Tetragonal ZrCr4Co from first principles

ZrCr4Co was built from ZrTi4Co (P4/mmm) by replacing Ti by Cr.

Method
We optimised the atoms and lattice with plane-wave r2SCAN, keeping the symmetry. For comparison we relaxed it with the machine-learned potential SevenNet-l3i5.

Computing times, on virtual CPUs of a shared Intel Xeon server
Method | k-points | One run
r2SCAN | 13×13×4 | 3 min on 1 CPU
r2SCAN+rVV10 | 13×13×4 | 2 min on 1 CPU
SevenNet-l3i5 | n/a | under 1 s on 1 CPU
One run is the wall time to compute the 6-atom cell from scratch, at fixed geometry with those k-points, plus any analysis of its bands, orbitals and charges, which differs between methods.

The cell's proportions changed by 22% as it relaxed. r2SCAN tends to overstate a metal's moments. Bulk ZrCr4Co was computed with parallel spins. At its relaxed geometry under PBEsol, one antiparallel start ends about 35 meV per magnetic atom higher, and no other order was tried. That test may not hold for r2SCAN, which finds much larger moments. A review of the runs doubts the volume per atom and formation energy from r2SCAN+rVV10, as the run may have ended in a false, metastable or unconverged electronic or spin state.

Properties
Property | Method and value
Formation energy (eV/atom) | SevenNet-l3i5 gives 0.072
Volume per atom (Å³) | SevenNet-l3i5 gives 13.52
Bulk modulus (GPa) | SevenNet-l3i5 gives 203

The hybrid HSE12 in a DFT program has no result, as its electronic state failed the program's own checks. The hybrid HSE06 in a DFT program has no result, as its electronic state failed the program's own checks.

Stability
At 0 K, SevenNet-l3i5 finds no imaginary vibration in a supercell of 24 atoms. In r2SCAN it is unstable against its elements.

Structure
The crystal is tetragonal, P4/mmm (No. 123), with a = 3.001 Å, c = 9.458 Å. Its sites are Cr 2g (0, 0, 0.353), 2h (1/2, 1/2, 0.206); Co 1d (1/2, 1/2, 1/2); Zr 1a (0, 0, 0).